Computed properties of As4Se3 (R-3m)

The starting structure is a calculated one from the Alexandria database (agm002136171).

Structure relaxed by r2SCAN+D3(BJ) in the program VASP. Relaxed separately: rev-vdW-DF2 (VASP).

Computing times, on virtual CPUs of a shared Intel Xeon server
Method | k-points | One run
r2SCAN+D3(BJ) (VASP) | 11×11×11 | 4 min on 2 CPUs
rev-vdW-DF2 (VASP) | 11×11×11 | 3.3 min on 1 CPU
r2SCAN+D4 (VASP) | 11×11×11 | 8.4 min on 1 CPU
TASK (VASP) | 11×11×11 | 2.7 min on 2 CPUs
HSE06+D3(BJ) (VASP) | 10×10×10 | 45 min on 16 CPUs
One run is the wall time to compute the 7-atom cell from scratch, at fixed geometry with those k-points, plus any analysis of its bands, orbitals and charges, which differs between methods. HSE06+D3(BJ) (VASP) takes its exact exchange from every second k-point along each axis.

{"space_group": "R-3m (No. 166, hexagonal axes)", "abc_angstrom": [3.747, 3.747, 39.445], "angles": [90, 90, 120], "sites": [["As", "6c", 0, 0, 0.1501], ["As", "6c", 0, 0, 0.2891], ["Se", "3a", 0, 0, 0], ["Se", "6c", 0, 0, 0.4145]]}

Property | r2SCAN+D3(BJ) | rev-vdW-DF2
Formation energy (eV/atom) | −0.061 | −0.086
Volume per atom (Å³) | 22.83 | 22.75
Bulk modulus (GPa) | n/a | 47
Shear modulus (GPa) | n/a | 29
Highest TO phonon at Γ (cm⁻¹) | n/a | 261

It has no band gap in r2SCAN+D3(BJ).

At 0 K, rev-vdW-DF2 finds no imaginary vibration at the zone centre.